Relaxed structures from a DFT study of interstitial Si in MoS2 (R3m)

They can include metastable forms and reference structures, such as a clean host or a free molecule. Learned potentials proposed many of the starting structures, and made any amorphous part.

A periodic cell (Mo16S32Si, charge +2), relaxed in r2SCAN+rVV10:
49
Lattice="6.3508 -3.6667 -6.1949 0 7.3333 -6.1949 6.3508 3.6667 6.1949" pbc="T T T"
Mo 6.354 3.672 -12.292
S 6.353 -1.803 -7.676
S 4.767 0.926 -7.697
S 7.941 0.925 -7.696
S 3.18 3.672 -7.696
S 6.355 3.674 -7.695
S 9.528 3.671 -7.694
S 1.613 6.413 -7.68
S 4.768 6.427 -7.698
S 7.94 6.426 -7.697
S 11.094 6.409 -7.678
Mo 3.197 1.846 -6.15
Mo 4.744 -0.907 -6.129
Mo 7.962 -0.908 -6.128
Mo 6.354 1.838 -6.14
Mo 9.511 1.845 -6.149
Mo 1.583 4.569 -6.133
Mo 4.762 4.595 -6.139
Mo 7.946 4.594 -6.138
Mo 11.126 4.567 -6.131
Mo 6.354 7.323 -6.148
Mo 3.196 7.36 -6.129
Mo 9.511 7.359 -6.129
S 6.353 -1.82 -4.574
S 4.772 0.928 -4.579
S 7.934 0.928 -4.579
S 3.185 3.671 -4.584
S 6.353 3.675 -4.587
S 9.522 3.671 -4.582
S 1.603 6.418 -4.575
S 4.772 6.419 -4.578
S 7.936 6.419 -4.577
S 11.105 6.417 -4.576
S 6.353 1.839 -1.494
S 3.198 1.852 -1.497
S 9.509 1.851 -1.498
S 4.768 4.59 -1.491
S 7.94 4.59 -1.492
S 6.354 7.317 -1.502
Mo 4.767 2.756 0.064
Mo 7.941 2.756 0.063
Mo 6.355 5.508 0.065
S 3.177 1.841 1.627
S 6.354 1.821 1.617
S 9.531 1.84 1.627
S 4.748 4.602 1.618
S 7.962 4.601 1.619
S 6.356 7.342 1.624
Si 6.348 3.683 3.254

A periodic cell (Mo16S32Si, charge +4), relaxed in r2SCAN+rVV10:
49
Lattice="6.3508 -3.6667 -6.1949 0 7.3333 -6.1949 6.3508 3.6667 6.1949" pbc="T T T"
S 6.345 3.664 -7.764
S 11.111 6.418 -7.669
Mo 7.928 -0.879 -6.191
Mo 3.182 1.835 -6.199
Mo 6.343 1.835 -6.199
Mo 9.486 1.821 -6.189
Mo 4.762 4.573 -6.202
Mo 7.933 4.579 -6.203
Mo 3.205 7.302 -6.192
Mo 6.32 7.301 -6.192
S 11.112 6.419 -4.706
S 6.342 -1.822 -4.645
S 4.762 0.917 -4.645
S 7.901 0.936 -4.63
S 3.177 3.665 -4.643
S 6.347 3.665 -4.643
S 9.51 3.672 -4.644
S 1.589 6.403 -4.644
S 4.762 6.371 -4.632
S 7.935 6.403 -4.644
S 1.63 -0.919 -1.566
S 4.761 -0.93 -1.575
S 7.892 -0.92 -1.566
S 3.172 1.832 -1.551
S 6.351 1.831 -1.551
S 0.019 1.876 -1.566
S 9.505 1.876 -1.566
S 1.577 4.591 -1.572
S 7.946 4.591 -1.573
S 11.113 4.592 -1.567
S 3.148 7.296 -1.563
S 6.374 7.297 -1.564
S 9.528 7.331 -1.57
S 4.761 4.587 -1.547
Mo 4.763 2.749 -0.055
Mo 0.058 0.034 -0.016
Mo 9.466 0.034 -0.017
Mo 7.948 2.787 0.002
Mo 11.114 2.753 -0.009
Mo 6.39 5.488 0.005
Mo 4.762 8.182 -0.017
Mo 7.943 8.246 -0.008
S 9.533 1.844 1.549
S 3.103 1.788 1.607
S 6.425 1.786 1.607
S 7.974 4.602 1.564
S 4.763 4.67 1.612
S 6.365 7.339 1.551
Si 4.764 2.749 2.57

A periodic cell (Mo16S32Si), relaxed in r2SCAN+rVV10:
49
Lattice="6.3508 -3.6667 -6.1949 0 7.3333 -6.1949 6.3508 3.6667 6.1949" pbc="T T T"
Mo 6.353 3.681 -12.342
Si 6.351 2.153 -8.834
S 6.345 4.183 -8.085
S 6.352 -1.832 -7.713
S 3.156 3.685 -7.727
Mo 3.164 1.856 -6.159
Mo 9.539 1.856 -6.16
Mo 1.591 4.601 -6.158
Mo 4.773 4.627 -6.223
Mo 7.929 4.626 -6.226
Mo 11.114 4.602 -6.16
Mo 4.759 -0.925 -6.149
Mo 7.947 -0.925 -6.148
Mo 6.352 1.754 -6.085
S 6.352 3.665 -4.698
S 6.353 -1.804 -4.626
S 4.728 0.905 -4.585
S 7.976 0.906 -4.584
S 3.208 3.693 -4.626
S 9.493 3.695 -4.63
S 1.607 6.431 -4.597
S 4.78 6.419 -4.625
S 7.925 6.418 -4.627
S 11.098 6.43 -4.599
S 1.583 -0.896 -1.514
S 11.121 -0.896 -1.515
S 4.752 -0.837 -1.545
S 7.952 -0.837 -1.547
S 3.186 1.861 -1.517
S 6.352 1.871 -1.525
S 9.518 1.861 -1.517
S 1.621 4.577 -1.517
S 4.772 4.602 -1.52
S 7.93 4.603 -1.519
S 11.08 4.579 -1.518
S 3.194 7.351 -1.535
S 6.352 7.356 -1.521
Mo 3.19 0.03 0.021
Mo 6.353 0.037 0.022
Mo 9.515 0.029 0.019
Mo 4.771 2.776 0.043
Mo 7.934 2.775 0.042
Mo 6.352 5.512 0.027
S 3.192 1.842 1.602
S 9.514 1.841 1.601
S 6.353 1.853 1.596
S 4.77 4.611 1.594
S 7.933 4.61 1.596
S 6.351 7.348 1.593

A periodic cell (Mo16S32Si, charge +1, atomic moments summing to 0.8 μB), relaxed in r2SCAN+rVV10:
49
Lattice="6.3508 -3.6667 -6.1949 0 7.3333 -6.1949 6.3508 3.6667 6.1949" pbc="T T T"
Mo 6.352 3.664 -12.286
S 6.352 -1.812 -7.672
S 4.765 0.922 -7.699
S 7.943 0.922 -7.698
S 3.183 3.669 -7.712
S 6.354 3.677 -7.689
S 9.524 3.667 -7.711
S 1.613 6.407 -7.682
S 4.764 6.427 -7.699
S 7.943 6.426 -7.698
S 11.094 6.408 -7.682
Mo 3.196 1.849 -6.153
Mo 9.511 1.847 -6.151
Mo 4.736 -0.911 -6.127
Mo 7.971 -0.911 -6.127
Mo 6.354 1.835 -6.145
Mo 1.611 4.567 -6.123
Mo 4.75 4.592 -6.139
Mo 7.957 4.591 -6.138
Mo 11.097 4.569 -6.123
Mo 6.353 7.323 -6.149
Mo 3.193 7.358 -6.127
Mo 9.516 7.357 -6.127
S 6.354 -1.815 -4.574
S 4.771 0.931 -4.578
S 7.936 0.931 -4.578
S 3.191 3.667 -4.565
S 6.353 3.675 -4.592
S 9.517 3.666 -4.565
S 1.607 6.415 -4.566
S 4.77 6.42 -4.576
S 7.937 6.42 -4.576
S 11.1 6.415 -4.564
S 3.192 1.845 -1.51
S 6.353 1.843 -1.492
S 9.515 1.844 -1.511
S 4.763 4.592 -1.502
S 7.945 4.592 -1.504
S 6.354 7.331 -1.484
Mo 4.757 2.76 0.06
Mo 7.951 2.761 0.058
Mo 6.355 5.502 0.054
S 3.18 1.842 1.635
S 6.355 1.833 1.611
S 9.528 1.842 1.635
S 4.752 4.607 1.616
S 7.959 4.608 1.614
S 6.354 7.34 1.618
Si 6.352 3.696 3.26

A periodic cell (Mo16S32Si, charge +3, atomic moments summing to 0.8 μB), relaxed in r2SCAN+rVV10:
49
Lattice="6.3508 -3.6667 -6.1949 0 7.3333 -6.1949 6.3508 3.6667 6.1949" pbc="T T T"
Si 7.942 4.586 -9.188
S 6.331 3.652 -7.768
Mo 3.182 1.835 -6.2
Mo 6.365 1.807 -6.211
Mo 4.746 4.605 -6.212
Mo 7.94 4.584 -6.181
Mo 0.004 7.328 -6.196
Mo 3.175 7.328 -6.196
S 6.341 3.664 -4.663
S 9.539 3.664 -4.663
S 7.94 6.428 -4.66
S 6.376 -1.846 -4.628
S 4.765 0.925 -4.645
S 7.94 0.928 -4.638
S 3.184 3.665 -4.644
S 1.59 6.427 -4.629
S 4.773 6.409 -4.637
S 11.109 6.41 -4.637
S 4.735 -0.901 -1.576
S 7.94 -0.886 -1.571
S 6.344 1.851 -1.559
S 9.538 1.85 -1.559
S 1.589 4.547 -1.572
S 4.773 4.566 -1.561
S 7.941 4.585 -1.562
S 11.108 4.565 -1.56
S 3.198 7.319 -1.572
S 6.369 7.333 -1.568
S 9.511 7.333 -1.568
S 7.94 10.076 -1.554
S 3.179 1.831 -1.548
Mo 6.321 0.003 -0.015
Mo 9.559 0.002 -0.014
Mo 1.59 2.746 0.001
Mo 7.941 2.746 -0.003
Mo 4.78 2.756 0.004
Mo 11.101 2.755 0.005
Mo 3.165 5.474 -0.016
Mo 6.348 5.502 -0.005
Mo 7.94 8.232 -0.005
Mo 4.784 8.272 -0.017
S 4.765 4.591 1.549
S 7.94 4.586 1.549
S 3.155 1.821 1.567
S 6.36 1.826 1.551
S 9.521 1.826 1.552
S 6.347 7.332 1.551
S 4.794 2.766 4.62
S 6.351 5.497 4.647

A periodic cell (Mo16S32Si), relaxed in r2SCAN+rVV10:
49
Lattice="6.3508 -3.6667 -6.1949 0 7.3333 -6.1949 6.3508 3.6667 6.1949" pbc="T T T"
Si 7.955 4.637 -9.169
S 6.321 3.645 -7.758
S 7.939 0.923 -7.729
S 7.938 6.421 -7.73
Mo 3.209 1.829 -6.204
Mo 6.297 1.813 -6.184
Mo 4.76 4.598 -6.19
Mo 7.933 4.562 -6.157
Mo 6.308 7.327 -6.189
Mo 9.572 7.328 -6.193
S 6.342 -1.812 -4.653
S 7.938 0.916 -4.653
S 1.588 6.418 -4.659
S 4.745 0.9 -4.612
S 3.172 3.664 -4.642
S 6.334 3.658 -4.621
S 9.545 3.658 -4.627
S 4.759 6.418 -4.616
S 7.942 6.422 -4.645
S 11.122 6.42 -4.617
S 4.754 -0.922 -1.591
S 3.186 1.836 -1.581
S 6.349 1.825 -1.572
S 9.532 1.827 -1.572
S 4.774 4.573 -1.604
S 7.939 4.59 -1.554
S 11.106 4.57 -1.601
S 3.208 7.312 -1.56
S 6.348 7.337 -1.573
S 9.533 7.338 -1.568
Mo 3.197 0.005 -0.013
Mo 12.684 0.005 -0.011
Mo 1.59 2.741 -0.025
Mo 7.941 2.741 -0.021
Mo 4.784 2.76 -0.027
Mo 11.098 2.756 -0.024
Mo 3.232 5.473 0.013
Mo 6.319 5.497 -0.01
Mo 7.937 8.233 -0.022
Mo 4.779 8.266 0.003
S 3.193 1.858 1.534
S 7.939 4.584 1.53
S 6.357 1.843 1.553
S 9.523 1.841 1.551
S 4.785 4.567 1.584
S 6.357 7.331 1.556
S 4.774 2.744 4.604
S 7.94 2.754 4.637
S 6.343 5.503 4.615

A periodic cell (Mo32S64Si, charge +1, atomic moments summing to 0.8 μB), relaxed in r2SCAN+rVV10:
97
Lattice="-12.7017 0 0 -6.3508 -11 0 -6.3508 -3.6667 12.3898" pbc="T T T"
Mo -15.86 -10.996 0.029
Mo -12.702 -11.001 0.01
Mo -9.544 -10.984 0.023
Mo -11.122 -8.255 0.012
Mo -17.456 -8.238 0.041
Mo -14.277 -8.249 0.013
Mo -7.951 -8.246 0.026
Mo -15.876 -5.505 0.013
Mo -12.706 -5.509 0.008
Mo -9.53 -5.506 0.01
Mo -6.35 -5.508 0.015
Mo -14.276 -2.776 0.025
Mo -11.128 -2.77 0.02
Mo -7.937 -2.75 0.011
Mo -4.758 -2.749 0.011
Mo -19.052 -11.001 0.073
S -15.866 -9.166 1.579
S -12.702 -9.173 1.571
S -9.534 -9.163 1.578
S -6.355 -9.157 1.594
S -14.289 -6.422 1.57
S -11.118 -6.423 1.566
S -7.946 -6.414 1.575
S -4.757 -6.411 1.581
S -12.7 -3.685 1.581
S -9.526 -3.676 1.567
S -6.348 -3.67 1.562
S -3.175 -3.677 1.572
S -11.099 -0.932 1.584
S -7.93 -0.92 1.573
S -4.77 -0.918 1.571
S -1.604 -0.927 1.581
S -19.052 -10.998 4.624
S -15.876 -10.99 4.614
S -12.698 -10.993 4.626
S -9.523 -10.993 4.619
S -17.454 -8.255 4.613
S -7.943 -8.257 4.613
S -14.283 -8.246 4.63
S -11.114 -8.248 4.631
S -15.868 -5.501 4.624
S -12.701 -5.498 4.632
S -9.531 -5.503 4.622
S -6.35 -5.501 4.608
S -14.282 -2.747 4.621
S -11.121 -2.747 4.616
S -7.94 -2.746 4.617
S -4.758 -2.748 4.625
Mo -6.35 -7.348 6.146
Mo -9.509 -12.821 6.165
Mo -17.463 -10.081 6.175
Mo -14.29 -10.082 6.179
Mo -11.11 -10.082 6.184
Mo -7.94 -10.083 6.176
Mo -15.877 -7.334 6.179
Mo -12.699 -7.331 6.186
Mo -9.525 -7.335 6.18
Mo -14.288 -4.575 6.184
Mo -11.115 -4.577 6.181
Mo -7.941 -4.591 6.167
Mo -4.764 -4.593 6.172
Mo -12.701 -1.83 6.179
Mo -9.541 -1.821 6.156
Mo -6.353 -1.826 6.174
S -19.051 -10.996 7.732
S -15.884 -10.998 7.729
S -12.701 -10.992 7.734
S -9.517 -10.997 7.735
S -17.471 -8.254 7.726
S -14.291 -8.251 7.738
S -7.931 -8.253 7.73
S -11.108 -8.25 7.74
S -15.871 -5.504 7.734
S -12.701 -5.493 7.74
S -9.53 -5.502 7.731
S -6.352 -5.513 7.728
S -4.76 -2.753 7.732
S -14.284 -2.74 7.735
S -11.115 -2.74 7.733
S -7.949 -2.748 7.721
Si -6.376 -3.664 9.401
S -19.052 -12.839 10.84
S -12.703 -12.821 10.848
S -20.642 -10.088 10.843
S -17.468 -10.091 10.844
S -14.292 -10.081 10.847
S -11.111 -10.083 10.846
S -19.053 -7.354 10.844
S -12.699 -7.34 10.848
S -14.284 -4.583 10.847
S -11.118 -4.584 10.85
S -22.22 -12.826 10.865
S -15.885 -12.826 10.852
S -15.878 -7.342 10.851
S -9.523 -7.342 10.853
S -17.451 -4.59 10.861
S -7.949 -4.585 10.859

A periodic cell (Mo32S64Si, charge +2), relaxed in r2SCAN+rVV10:
97
Lattice="-12.7017 0 0 -6.3508 -11 0 -6.3508 -3.6667 12.3898" pbc="T T T"
Mo -15.867 -10.982 0.02
Mo -12.702 -10.997 0.012
Mo -9.537 -10.982 0.02
Mo -17.443 -8.251 0.019
Mo -7.961 -8.251 0.019
Mo -14.283 -8.247 0.009
Mo -11.12 -8.248 0.009
Mo -15.874 -5.502 0.011
Mo -12.701 -5.507 0.009
Mo -9.529 -5.502 0.011
Mo -6.351 -5.507 0.011
Mo -14.279 -2.769 0.019
Mo -11.125 -2.769 0.019
Mo -7.944 -2.748 0.01
Mo -4.758 -2.748 0.011
Mo -19.052 -11.001 0.062
S -15.867 -9.161 1.576
S -12.702 -9.165 1.568
S -9.537 -9.162 1.577
S -6.351 -9.155 1.579
S -14.287 -6.418 1.567
S -11.116 -6.418 1.568
S -7.944 -6.416 1.569
S -4.759 -6.417 1.569
S -12.702 -3.679 1.576
S -9.528 -3.672 1.569
S -6.351 -3.667 1.56
S -3.174 -3.672 1.569
S -11.103 -0.924 1.579
S -7.936 -0.914 1.569
S -4.767 -0.914 1.57
S -1.599 -0.924 1.579
S -19.052 -11 4.629
S -15.88 -10.994 4.623
S -12.701 -10.997 4.631
S -9.523 -10.994 4.623
S -17.46 -8.256 4.623
S -7.942 -8.256 4.623
S -14.288 -8.249 4.635
S -11.115 -8.249 4.635
S -15.874 -5.502 4.63
S -12.701 -5.502 4.635
S -9.529 -5.502 4.631
S -6.351 -5.503 4.63
S -14.282 -2.751 4.623
S -11.12 -2.751 4.623
S -7.941 -2.749 4.631
S -4.76 -2.748 4.631
Mo -22.21 -12.824 6.169
Mo -15.894 -12.823 6.169
Mo -12.701 -12.826 6.184
Mo -17.465 -10.084 6.183
Mo -14.292 -10.084 6.186
Mo -11.111 -10.084 6.186
Mo -7.938 -10.084 6.183
Mo -19.052 -7.354 6.168
Mo -15.879 -7.335 6.186
Mo -12.701 -7.334 6.191
Mo -9.524 -7.335 6.186
Mo -17.458 -4.588 6.184
Mo -14.288 -4.581 6.186
Mo -11.114 -4.581 6.186
Mo -7.944 -4.588 6.184
Mo -12.701 -1.834 6.183
S -19.052 -11 7.738
S -15.885 -10.999 7.737
S -12.702 -10.991 7.739
S -9.518 -10.999 7.737
S -17.468 -8.258 7.737
S -14.292 -8.252 7.743
S -11.111 -8.252 7.744
S -7.935 -8.258 7.737
S -15.869 -5.505 7.74
S -12.701 -5.497 7.744
S -9.534 -5.505 7.74
S -6.35 -5.518 7.736
S -14.284 -2.744 7.737
S -11.119 -2.743 7.737
S -7.953 -2.742 7.736
S -4.748 -2.742 7.736
Si -6.353 -3.662 9.382
S -22.211 -12.824 10.844
S -19.053 -12.832 10.842
S -15.895 -12.824 10.844
S -20.638 -10.085 10.842
S -17.467 -10.085 10.842
S -14.296 -10.084 10.85
S -19.053 -7.354 10.843
S -15.88 -7.339 10.85
S -12.702 -7.334 10.847
S -9.524 -7.34 10.85
S -12.702 -12.818 10.857
S -11.108 -10.084 10.85
S -17.451 -4.592 10.857
S -14.286 -4.579 10.85
S -11.117 -4.579 10.85
S -7.953 -4.591 10.857

A periodic cell (Mo32S64Si), relaxed in r2SCAN+rVV10:
97
Lattice="-12.7017 0 0 -6.3508 -11 0 -6.3508 -3.6667 12.3898" pbc="T T T"
S -15.877 -9.165 1.519
S -12.702 -9.169 1.524
S -9.527 -9.164 1.519
S -6.351 -9.13 1.487
S -14.285 -6.423 1.526
S -11.118 -6.423 1.526
S -7.941 -6.421 1.522
S -4.761 -6.421 1.521
S -12.702 -3.68 1.538
S -9.521 -3.675 1.534
S -6.351 -3.671 1.532
S -3.18 -3.674 1.533
S -11.106 -0.911 1.531
S -7.938 -0.913 1.526
S -4.764 -0.913 1.525
S -1.596 -0.91 1.53
Si -12.702 -1.554 3.536
S -19.054 -10.527 4.272
S -15.863 -10.999 4.636
S -12.702 -10.996 4.648
S -9.542 -10.999 4.637
S -17.444 -8.187 4.637
S -7.961 -8.188 4.638
S -14.289 -8.24 4.652
S -11.115 -8.24 4.652
S -15.875 -5.489 4.669
S -12.702 -5.513 4.679
S -9.53 -5.489 4.669
S -6.352 -5.476 4.656
S -14.314 -2.764 4.674
S -11.091 -2.764 4.675
S -7.935 -2.744 4.661
S -4.769 -2.744 4.661
Mo -17.475 -10.057 6.144
Mo -7.93 -10.058 6.145
Mo -15.868 -12.824 6.216
Mo -12.703 -12.829 6.21
Mo -9.537 -12.825 6.216
Mo -14.293 -10.075 6.196
Mo -11.112 -10.075 6.196
Mo -15.876 -7.323 6.215
Mo -12.702 -7.344 6.217
Mo -9.528 -7.322 6.215
Mo -6.352 -7.316 6.199
Mo -17.465 -4.573 6.219
Mo -14.29 -4.612 6.249
Mo -11.115 -4.612 6.249
Mo -7.94 -4.572 6.219
Mo -12.703 -1.919 6.314
S -19.053 -11.006 7.683
S -15.898 -10.98 7.739
S -9.507 -10.981 7.739
S -17.475 -8.264 7.746
S -7.93 -8.265 7.746
S -12.703 -10.99 7.754
S -14.296 -8.259 7.766
S -11.109 -8.26 7.766
S -15.889 -5.509 7.786
S -12.702 -5.526 7.793
S -9.516 -5.509 7.786
S -6.352 -5.495 7.766
S -14.33 -2.775 7.801
S -11.076 -2.775 7.801
S -7.935 -2.735 7.771
S -4.769 -2.736 7.771
S -22.221 -12.831 10.794
S -19.053 -12.836 10.803
S -15.885 -12.831 10.793
S -12.702 -12.833 10.788
S -20.64 -10.086 10.802
S -17.465 -10.086 10.802
S -14.293 -10.075 10.8
S -11.111 -10.075 10.801
S -19.053 -7.332 10.815
S -15.881 -7.333 10.815
S -12.702 -7.333 10.813
S -9.523 -7.333 10.815
S -17.468 -4.587 10.815
S -14.285 -4.591 10.804
S -11.119 -4.591 10.804
S -7.936 -4.586 10.815
Mo -14.294 -11.912 12.34
Mo -11.11 -11.912 12.34
Mo -15.865 -3.66 12.345
Mo -9.538 -3.659 12.344
Mo -12.702 -14.656 12.366
Mo -20.638 -11.918 12.357
Mo -17.468 -11.918 12.357
Mo -19.052 -9.176 12.352
Mo -15.882 -9.169 12.362
Mo -12.702 -9.168 12.36
Mo -9.522 -9.169 12.362
Mo -17.468 -6.421 12.376
Mo -14.289 -6.418 12.368
Mo -11.114 -6.418 12.367
Mo -7.935 -6.42 12.376
Mo -12.702 -3.67 12.36

A periodic cell (Mo16S32Si), relaxed in r2SCAN+rVV10:
49
Lattice="6.3508 -3.6667 -6.1949 0 7.3333 -6.1949 6.3508 3.6667 6.1949" pbc="T T T"
Si 5.337 4.561 -9.973
S 6.358 3.662 -7.796
S 4.747 6.402 -7.75
S 6.363 -1.868 -7.615
Mo 7.973 4.555 -6.256
Mo 6.38 1.827 -6.239
Mo 4.78 4.563 -6.214
Mo 12.617 7.224 -6.19
Mo 3.175 7.319 -6.172
Mo 6.371 7.301 -6.218
Mo 9.56 7.267 -6.201
Mo 4.815 -0.891 -6.099
S 8.036 1.012 -4.695
S 9.565 3.612 -4.735
S 3.178 3.653 -4.675
S 6.39 3.656 -4.685
S 11.062 6.213 -4.651
S 7.944 6.36 -4.674
S 4.762 1.009 -4.649
S 1.564 6.385 -4.65
S 4.785 6.388 -4.65
S 6.537 -1.106 -4.222
S 3.181 7.296 -1.675
S 7.984 -0.918 -1.567
S 3.178 1.796 -1.554
S 6.399 1.792 -1.587
S 1.596 4.535 -1.611
S 4.806 4.518 -1.643
S 7.996 4.525 -1.61
S 11.14 4.525 -1.56
S 6.414 7.29 -1.648
S 9.555 7.326 -1.595
S 4.756 10.036 -1.612
S 9.624 1.812 -1.519
Mo 3.22 5.481 -0.114
Mo 6.391 5.455 -0.089
Mo 4.783 8.157 -0.128
Mo 4.801 2.716 -0.046
Mo 7.981 2.714 -0.034
Mo 1.647 2.785 0.026
Mo 9.544 5.49 -0.045
Mo 7.952 8.23 -0.048
S 3.239 1.827 1.548
S 6.384 1.809 1.52
S 4.802 4.568 1.47
S 7.952 4.559 1.502
S 6.364 7.273 1.467
S 9.549 1.782 1.614
S 7.932 2.764 4.64

A periodic cell (Mo16S32Si, charge +1, atomic moments summing to 0.8 μB), relaxed in r2SCAN+rVV10:
49
Lattice="6.3508 -3.6667 -6.1949 0 7.3333 -6.1949 6.3508 3.6667 6.1949" pbc="T T T"
Mo 6.355 3.669 -12.336
Si 6.352 1.862 -9.13
S 6.354 -1.836 -7.679
S 4.743 0.908 -7.682
S 7.964 0.907 -7.682
S 3.164 3.678 -7.706
S 6.352 3.688 -7.672
S 9.543 3.678 -7.705
S 1.594 6.426 -7.698
S 4.765 6.422 -7.699
S 7.943 6.422 -7.698
S 11.114 6.425 -7.697
Mo 3.196 7.349 -6.153
Mo 9.511 7.347 -6.151
Mo 4.746 -0.931 -6.123
Mo 7.962 -0.932 -6.123
Mo 6.352 1.831 -6.091
Mo 3.165 1.857 -6.127
Mo 9.543 1.858 -6.127
Mo 1.6 4.594 -6.137
Mo 4.736 4.589 -6.127
Mo 7.971 4.589 -6.127
Mo 11.108 4.593 -6.135
Mo 6.354 7.335 -6.145
S 6.354 -1.827 -4.577
S 4.749 0.915 -4.564
S 7.958 0.915 -4.566
S 3.177 3.675 -4.56
S 6.354 3.685 -4.574
S 9.531 3.676 -4.559
S 1.608 6.441 -4.58
S 4.771 6.431 -4.578
S 7.936 6.431 -4.578
S 11.103 6.441 -4.578
S 3.183 1.835 -1.517
S 6.354 1.844 -1.495
S 9.524 1.834 -1.516
S 4.764 4.593 -1.504
S 7.943 4.593 -1.503
S 6.353 7.343 -1.492
Mo 6.353 5.489 0.045
Mo 4.75 2.759 0.056
Mo 7.957 2.758 0.057
S 3.191 1.833 1.63
S 6.353 1.841 1.603
S 9.517 1.833 1.63
S 4.771 4.587 1.619
S 7.936 4.587 1.619
S 6.354 7.333 1.611

A periodic cell (Mo16S32Si, charge +2), relaxed in HSE06:
49
Lattice="6.3508 -3.6667 -6.1949 0 7.3333 -6.1949 6.3508 3.6667 6.1949" pbc="T T T"
Mo 6.354 3.671 -12.292
S 6.352 -1.802 -7.657
S 4.767 0.926 -7.678
S 7.941 0.926 -7.677
S 3.179 3.673 -7.677
S 6.354 3.675 -7.676
S 9.528 3.672 -7.675
S 1.613 6.414 -7.661
S 4.767 6.428 -7.678
S 7.939 6.427 -7.678
S 11.093 6.41 -7.659
Mo 3.197 1.845 -6.15
Mo 4.745 -0.908 -6.129
Mo 7.962 -0.909 -6.128
Mo 6.354 1.838 -6.14
Mo 9.511 1.845 -6.149
Mo 1.583 4.568 -6.133
Mo 4.762 4.594 -6.139
Mo 7.946 4.594 -6.138
Mo 11.127 4.567 -6.131
Mo 6.354 7.322 -6.148
Mo 3.197 7.359 -6.129
Mo 9.511 7.358 -6.129
S 6.353 -1.82 -4.593
S 4.772 0.928 -4.598
S 7.934 0.928 -4.598
S 3.185 3.671 -4.603
S 6.353 3.675 -4.606
S 9.522 3.671 -4.601
S 1.603 6.418 -4.595
S 4.772 6.419 -4.597
S 7.936 6.419 -4.596
S 11.105 6.417 -4.595
S 6.353 1.839 -1.475
S 3.198 1.853 -1.478
S 9.509 1.852 -1.479
S 4.768 4.591 -1.472
S 7.939 4.59 -1.473
S 6.354 7.318 -1.483
Mo 4.768 2.755 0.064
Mo 7.942 2.755 0.063
Mo 6.355 5.507 0.065
S 3.177 1.841 1.608
S 6.354 1.821 1.598
S 9.531 1.84 1.608
S 4.748 4.602 1.599
S 7.961 4.601 1.6
S 6.356 7.342 1.605
Si 6.348 3.683 3.254

A periodic cell (Mo16S32Si, charge +1, net moment 1 μB), relaxed in HSE06:
49
Lattice="6.3508 -3.6667 -6.1949 0 7.3333 -6.1949 6.3508 3.6667 6.1949" pbc="T T T"
Mo 6.349 3.664 -12.286
S 6.353 -1.818 -7.655
S 4.766 0.92 -7.678
S 7.941 0.92 -7.68
S 3.186 3.67 -7.694
S 6.353 3.675 -7.67
S 9.52 3.666 -7.692
S 1.609 6.41 -7.667
S 4.765 6.425 -7.678
S 7.94 6.425 -7.675
S 11.097 6.409 -7.667
Mo 9.507 1.848 -6.153
Mo 3.197 1.852 -6.155
Mo 4.747 -0.915 -6.127
Mo 7.962 -0.911 -6.13
Mo 6.356 1.831 -6.144
Mo 1.626 4.566 -6.118
Mo 4.752 4.59 -6.139
Mo 7.957 4.587 -6.138
Mo 11.08 4.57 -6.12
Mo 6.351 7.325 -6.149
Mo 3.191 7.352 -6.129
Mo 9.522 7.352 -6.129
S 6.355 -1.819 -4.59
S 4.77 0.928 -4.601
S 7.936 0.927 -4.599
S 3.197 3.662 -4.582
S 6.353 3.671 -4.612
S 9.511 3.66 -4.583
S 1.604 6.416 -4.585
S 4.771 6.42 -4.598
S 7.936 6.42 -4.601
S 11.102 6.415 -4.582
S 3.192 1.848 -1.482
S 6.354 1.842 -1.475
S 9.515 1.848 -1.482
S 4.765 4.598 -1.479
S 7.944 4.597 -1.482
S 6.352 7.341 -1.456
Mo 4.767 2.763 0.059
Mo 7.944 2.764 0.058
Mo 6.359 5.511 0.057
S 3.179 1.843 1.606
S 6.354 1.833 1.593
S 9.528 1.841 1.606
S 4.754 4.608 1.594
S 7.959 4.609 1.592
S 6.352 7.347 1.597
Si 6.355 3.7 3.266

A periodic cell (Mo16S32Si), relaxed in HSE06:
49
Lattice="6.3508 -3.6667 -6.1949 0 7.3333 -6.1949 6.3508 3.6667 6.1949" pbc="T T T"
Mo 6.353 3.681 -12.337
Si 6.352 2.152 -8.821
S 6.348 4.185 -8.071
S 6.352 -1.834 -7.691
S 3.151 3.684 -7.709
S 9.551 3.683 -7.71
S 1.582 6.44 -7.689
S 11.122 6.44 -7.689
Mo 4.756 -0.926 -6.152
Mo 7.949 -0.927 -6.151
Mo 3.154 1.858 -6.161
Mo 9.548 1.857 -6.162
Mo 1.59 4.605 -6.157
Mo 4.769 4.626 -6.229
Mo 7.933 4.625 -6.231
Mo 11.113 4.605 -6.157
Mo 6.352 1.744 -6.076
S 6.352 3.662 -4.72
S 9.495 3.694 -4.651
S 6.352 -1.802 -4.642
S 4.717 0.902 -4.605
S 7.987 0.902 -4.605
S 3.207 3.694 -4.649
S 1.608 6.433 -4.616
S 4.779 6.418 -4.648
S 7.925 6.416 -4.649
S 11.097 6.433 -4.616
S 4.751 -0.837 -1.526
S 7.953 -0.837 -1.527
S 3.189 1.859 -1.5
S 6.352 1.871 -1.506
S 9.515 1.858 -1.5
S 1.623 4.578 -1.495
S 4.776 4.601 -1.502
S 7.927 4.601 -1.502
S 11.079 4.58 -1.496
S 6.351 7.358 -1.499
Mo 3.189 0.03 0.022
Mo 6.353 0.036 0.02
Mo 9.516 0.029 0.022
Mo 4.77 2.777 0.042
Mo 7.934 2.777 0.042
Mo 6.351 5.515 0.029
S 3.192 1.842 1.582
S 9.513 1.842 1.581
S 6.352 1.853 1.574
S 4.773 4.61 1.577
S 7.93 4.61 1.577
S 6.351 7.352 1.573
